Relaxed structures: Cr8Ru5

Films of Cr8Ru5 with (10-11) faces were cut to different thicknesses. Each has the bulk's composition, and bare surfaces. The in-plane lattice was held at the bulk's, and all atoms relaxed.

Cr8Ru5 (R-3m), relaxed in PBEsol:
{"group": "R-3m", "cell": {"a": 4.605, "c": 26.006}, "sites": [["Cr", "6c", 0, 0, 0.1666], ["Cr", "18h", 0.005, 0.5025, 0.4117], ["Ru", "3a", 0, 0, 0], ["Ru", "6c", 0, 0, 0.3491], ["Ru", "6c", 0, 0, 0.455]]}

The (10-11) surface of Cr8Ru5 (R-3m), 3.9 Å film, relaxed in r2SCAN:
13
Lattice="9.1182 0.0047 0 -1.1736 4.4703 0 0 0 16.5869" pbc="T T F"
Ru 4.096 3.465 6.821
Cr 5.833 1.531 6.868
Ru 6.778 4.169 7.188
Cr 3.723 0.977 7.789
Cr 1.18 1.527 7.82
Cr 0.604 3.72 7.82
Ru 7.943 2.085 8.293
Cr 6.164 0.447 8.767
Cr 5.589 2.639 8.767
Cr 3.046 3.189 8.798
Ru 7.935 4.472 9.399
Cr 0.935 2.635 9.719
Ru 2.673 0.702 9.766

The (10-11) surface of Cr8Ru5 (R-3m), 3.9 Å film, relaxed in PBEsol:
13
Lattice="9.0671 -0.0001 0 -1.1694 4.4541 0 0 0 16.5869" pbc="T T F"
Ru 4.095 3.456 6.838
Cr 5.807 1.524 6.868
Ru 6.734 4.148 7.195
Cr 3.715 0.975 7.781
Cr 1.176 1.506 7.802
Cr 0.595 3.719 7.802
Ru 7.898 2.073 8.293
Cr 6.134 0.428 8.785
Cr 5.553 2.641 8.785
Cr 3.014 3.172 8.805
Ru 7.893 4.453 9.392
Ru 2.634 0.691 9.749
Cr 0.922 2.623 9.719

The (10-11) surface of Cr8Ru5 (R-3m), 7.9 Å film, relaxed in r2SCAN:
26
Lattice="9.1182 0.0047 0 -1.1736 4.4703 0 0 0 20.5288" pbc="T T F"
Cr 5.653 1.484 6.781
Ru 3.831 3.395 6.97
Ru 6.719 4.153 7.09
Cr 1.231 1.415 7.759
Cr 0.594 3.843 7.759
Cr 3.749 0.984 7.948
Ru 8.006 2.102 8.114
Cr 6.226 0.453 8.713
Cr 5.646 2.664 8.713
Cr 3.005 3.178 9.049
Ru 7.526 4.365 9.616
Cr 0.583 2.542 9.739
Ru 2.248 0.59 9.965
Ru 4.519 1.186 10.564
Cr 5.011 3.705 10.79
Ru 7.186 1.887 10.913
Cr 2.589 3.069 11.479
Cr 0.541 1.324 11.816
Cr -0.052 3.583 11.816
Ru 6.706 4.15 12.415
Cr 3.018 0.792 12.581
Cr 5.536 0.362 12.77
Cr 5 2.404 12.77
Ru 7.993 2.098 13.439
Ru 1.762 2.852 13.559
Cr 1.114 0.293 13.748

The (10-11) surface of Cr8Ru5 (R-3m), 7.9 Å film, relaxed in PBEsol:
26
Lattice="9.0671 -0.0001 0 -1.1694 4.4541 0 0 0 20.5288" pbc="T T F"
Cr 5.63 1.478 6.787
Ru 3.847 3.391 6.983
Ru 6.69 4.137 7.103
Cr 1.239 1.417 7.764
Cr 0.606 3.828 7.764
Cr 3.736 0.981 7.955
Ru 7.951 2.087 8.114
Cr 6.196 0.441 8.733
Cr 5.613 2.659 8.733
Cr 2.987 3.165 9.068
Ru 7.493 4.348 9.619
Cr 0.574 2.531 9.744
Ru 2.231 0.586 9.96
Ru 4.497 1.181 10.569
Cr 4.985 3.689 10.785
Ru 7.133 1.873 10.91
Cr 2.572 3.056 11.461
Cr 0.533 1.325 11.796
Cr -0.054 3.561 11.796
Ru 6.675 4.133 12.415
Cr 2.992 0.786 12.573
Cr 5.489 0.349 12.764
Cr 4.953 2.392 12.764
Ru 7.936 2.083 13.426
Ru 1.712 2.83 13.546
Cr 1.098 0.288 13.742

The (10-11) surface of Cr8Ru5 (R-3m), 11.8 Å film, relaxed in r2SCAN:
39
Lattice="9.1182 0.0047 0 -1.1736 4.4703 0 0 0 24.4707" pbc="T T F"
Cr 5.511 1.447 6.73
Ru 3.699 3.36 7.033
Ru 6.683 4.144 7.047
Cr 1.28 1.462 7.803
Cr 0.66 3.826 7.803
Cr 3.691 0.969 7.976
Ru 7.985 2.096 8.057
Cr 6.196 0.454 8.652
Cr 5.62 2.648 8.652
Cr 2.98 3.172 9.203
Ru 7.518 4.363 9.568
Cr 0.55 2.534 9.741
Ru 2.218 0.582 10.097
Ru 4.498 1.181 10.556
Cr 5.002 3.703 10.654
Ru 7.189 1.887 10.825
Cr 2.578 3.066 11.669
Cr 0.537 1.373 11.797
Cr -0.032 3.538 11.797
Ru 6.768 4.166 12.235
Cr 5.624 0.319 12.674
Cr 5.056 2.485 12.674
Cr 3.014 0.791 12.802
Ru 7.522 1.975 13.646
Cr 0.59 0.155 13.816
Ru 1.094 2.677 13.915
Ru 3.374 3.275 14.374
Cr 5.043 1.324 14.73
Ru 6.019 3.969 14.903
Cr 2.612 0.686 15.268
Cr -0.028 1.21 15.819
Cr -0.603 3.403 15.819
Ru 6.725 1.766 16.414
Cr 1.902 2.889 16.495
Cr 4.933 0.032 16.667
Cr 4.312 2.396 16.667
Ru 1.893 0.497 17.437
Ru 6.854 4.189 17.424
Cr 0.082 2.411 17.741

The (10-11) surface of Cr8Ru5 (R-3m), 11.8 Å film, relaxed in PBEsol:
39
Lattice="9.0671 -0.0001 0 -1.1694 4.4541 0 0 0 24.4707" pbc="T T F"
Cr 5.517 1.449 6.738
Ru 3.742 3.363 7.033
Ru 6.653 4.127 7.067
Cr 1.284 1.455 7.821
Cr 0.664 3.818 7.821
Cr 3.688 0.968 7.987
Ru 7.939 2.084 8.066
Cr 6.166 0.444 8.678
Cr 5.589 2.642 8.678
Cr 2.962 3.158 9.206
Ru 7.487 4.346 9.576
Cr 0.544 2.523 9.761
Ru 2.21 0.58 10.096
Ru 4.482 1.177 10.569
Cr 4.976 3.687 10.655
Ru 7.15 1.877 10.833
Cr 2.57 3.055 11.661
Cr 0.54 1.365 11.794
Cr -0.029 3.53 11.794
Ru 6.728 4.147 12.235
Cr 5.588 0.31 12.676
Cr 5.019 2.475 12.676
Cr 2.989 0.785 12.81
Ru 7.476 1.963 13.638
Cr 0.583 0.153 13.816
Ru 1.077 2.663 13.902
Ru 3.349 3.26 14.374
Cr 5.015 1.317 14.71
Ru 5.97 3.948 14.895
Cr 2.597 0.682 15.265
Cr -0.03 1.198 15.792
Cr -0.607 3.396 15.792
Ru 6.687 1.756 16.405
Cr 1.871 2.872 16.484
Cr 4.895 0.022 16.65
Cr 4.275 2.385 16.65
Ru 1.817 0.477 17.437
Ru 6.803 4.167 17.404
Cr 0.042 2.391 17.733
